Relaxed structures: VPd6Cu5

Films of VPd6Cu5 with (010) faces were cut to different thicknesses. Each has the bulk's composition, and bare surfaces. Indices refer to the conventional cell of the ordered crystal (Cmmm). On the tetragonal axes of the simpler crystal in which V and Cu aren't told apart, (010) is of the type {110}. The in-plane lattice was held at the bulk's, and all atoms relaxed.

VPd6Cu5 (Cmmm), relaxed in PBEsol:
{"group": "Cmmm", "cell": {"a": 3.899, "b": 11.677, "c": 6.905}, "sites": [["Cu", "2d", 0, 0, 0.5], ["Cu", "4i", 0, 0.3324, 0], ["Cu", "4j", 0, 0.3349, 0.5], ["Pd", "4l", 0, 0.5, 0.2434], ["Pd", "8n", 0, 0.1654, 0.2488], ["V", "2a", 0, 0, 0]]}

The (010) surface of VPd6Cu5 (Cmmm), 5.8 Å film, relaxed in r2SCAN:
12
Lattice="6.8629 0.001 0 -0.0006 3.9482 0 0 0 16.9117" pbc="T T F"
Cu 0 0 6.468
Pd 1.683 1.974 6.536
Pd 5.179 1.975 6.536
Cu 3.431 0.001 6.632
Pd 1.631 0 8.456
Pd 5.232 0.001 8.456
V 0 1.974 8.456
Cu 3.431 1.975 8.456
Cu 3.431 0.001 10.28
Cu 0 0 10.443
Pd 1.683 1.974 10.375
Pd 5.179 1.975 10.375

The (010) surface of VPd6Cu5 (Cmmm), 5.8 Å film, relaxed in PBEsol:
12
Lattice="6.9061 0.001 0 -0.0006 3.8986 0 0 0 16.9117" pbc="T T F"
Cu 0 0 6.509
Cu 3.453 0.001 6.648
Pd 1.7 1.95 6.56
Pd 5.205 1.95 6.56
Pd 1.65 0 8.456
Pd 5.256 0.001 8.456
V 0 1.949 8.456
Cu 3.453 1.95 8.456
Cu 3.453 0.001 10.264
Cu 0 0 10.403
Pd 1.7 1.95 10.352
Pd 5.205 1.95 10.352

The (010) surface of VPd6Cu5 (Cmmm), 11.7 Å film, relaxed in r2SCAN:
24
Lattice="6.8629 0.001 0 -0.0006 3.9482 0 0 0 22.7396" pbc="T T F"
Cu 0 0 6.442
Pd 1.69 1.974 6.495
Pd 5.172 1.975 6.495
Cu 3.431 0.001 6.583
Pd 1.649 0 8.419
Pd 5.214 0.001 8.419
V 0 1.974 8.371
Cu 3.431 1.975 8.409
Cu 0 0 10.415
Cu 3.431 0.001 10.362
Pd 1.706 1.974 10.367
Pd 5.157 1.975 10.367
Cu 0 1.974 12.325
Pd 1.706 0 12.372
Pd 5.157 0.001 12.372
Cu 3.431 1.975 12.378
Cu 3.431 0.001 14.33
Pd 1.649 1.974 14.321
Pd 5.213 1.975 14.321
V 0 0 14.369
Pd 1.69 0 16.245
Pd 5.172 0.001 16.245
Cu 3.431 1.975 16.156
Cu 0 1.974 16.297

The (010) surface of VPd6Cu5 (Cmmm), 11.7 Å film, relaxed in PBEsol:
24
Lattice="6.9061 0.001 0 -0.0006 3.8986 0 0 0 22.7396" pbc="T T F"
Cu 0 0 6.515
Cu 3.453 0.001 6.634
Pd 1.71 1.95 6.552
Pd 5.195 1.95 6.552
V 0 1.949 8.399
Pd 1.666 0 8.453
Pd 5.24 0.001 8.453
Cu 3.453 1.95 8.452
Cu 0 0 10.416
Cu 3.453 0.001 10.379
Pd 1.715 1.95 10.382
Pd 5.19 1.95 10.382
Cu 0 1.949 12.323
Pd 1.716 0 12.358
Pd 5.19 0.001 12.358
Cu 3.453 1.95 12.361
V 0 0 14.34
Cu 3.453 0.001 14.288
Pd 1.666 1.95 14.286
Pd 5.24 1.95 14.286
Cu 3.453 1.95 16.106
Pd 1.71 0 16.188
Pd 5.196 0.001 16.188
Cu 0 1.949 16.225

The (010) surface of VPd6Cu5 (Cmmm), 17.5 Å film, relaxed in r2SCAN:
36
Lattice="6.8629 0.001 0 -0.0006 3.9482 0 0 0 28.5676" pbc="T T F"
Cu 0 0 6.404
Cu 3.431 0.001 6.544
Pd 1.689 1.974 6.456
Pd 5.173 1.975 6.456
V 0 1.974 8.332
Pd 1.65 0 8.379
Pd 5.213 0.001 8.379
Cu 3.431 1.975 8.372
Cu 3.431 0.001 10.322
Pd 1.704 1.974 10.329
Pd 5.158 1.975 10.329
Cu 0 0 10.375
Pd 1.708 0 12.334
Pd 5.155 0.001 12.334
Cu 0 1.974 12.296
Cu 3.431 1.975 12.334
V 0 0 14.284
Cu 3.431 0.001 14.284
Pd 1.667 1.974 14.284
Pd 5.195 1.975 14.284
Pd 1.708 0 16.234
Pd 5.155 0.001 16.234
Cu 3.431 1.975 16.234
Cu 0 1.974 16.271
Cu 0 0 18.192
Cu 3.431 0.001 18.245
Pd 1.704 1.974 18.239
Pd 5.158 1.975 18.239
Pd 1.65 0 20.188
Pd 5.213 0.001 20.188
V 0 1.974 20.236
Cu 3.431 1.975 20.196
Cu 3.431 0.001 22.023
Pd 1.689 1.974 22.111
Pd 5.173 1.975 22.111
Cu 0 0 22.164

The (010) surface of VPd6Cu5 (Cmmm), 17.5 Å film, relaxed in PBEsol:
36
Lattice="6.9061 0.001 0 -0.0006 3.8986 0 0 0 28.5676" pbc="T T F"
Cu 0 0 6.51
Pd 1.709 1.95 6.548
Pd 5.196 1.95 6.548
Cu 3.453 0.001 6.632
Pd 1.666 0 8.45
Pd 5.24 0.001 8.45
V 0 1.949 8.391
Cu 3.453 1.95 8.448
Cu 0 0 10.413
Cu 3.453 0.001 10.372
Pd 1.714 1.95 10.377
Pd 5.191 1.95 10.377
Cu 0 1.949 12.327
Pd 1.718 0 12.354
Pd 5.188 0.001 12.354
Cu 3.453 1.95 12.354
V 0 0 14.284
Cu 3.453 0.001 14.284
Pd 1.681 1.95 14.284
Pd 5.225 1.95 14.284
Pd 1.718 0 16.214
Pd 5.188 0.001 16.214
Cu 0 1.949 16.241
Cu 3.453 1.95 16.214
Cu 0 0 18.155
Cu 3.453 0.001 18.196
Pd 1.714 1.95 18.19
Pd 5.191 1.95 18.19
Pd 1.666 0 20.118
Pd 5.24 0.001 20.118
Cu 3.453 1.95 20.12
V 0 1.949 20.176
Cu 3.453 0.001 21.936
Pd 1.709 1.95 22.02
Pd 5.196 1.95 22.02
Cu 0 0 22.058
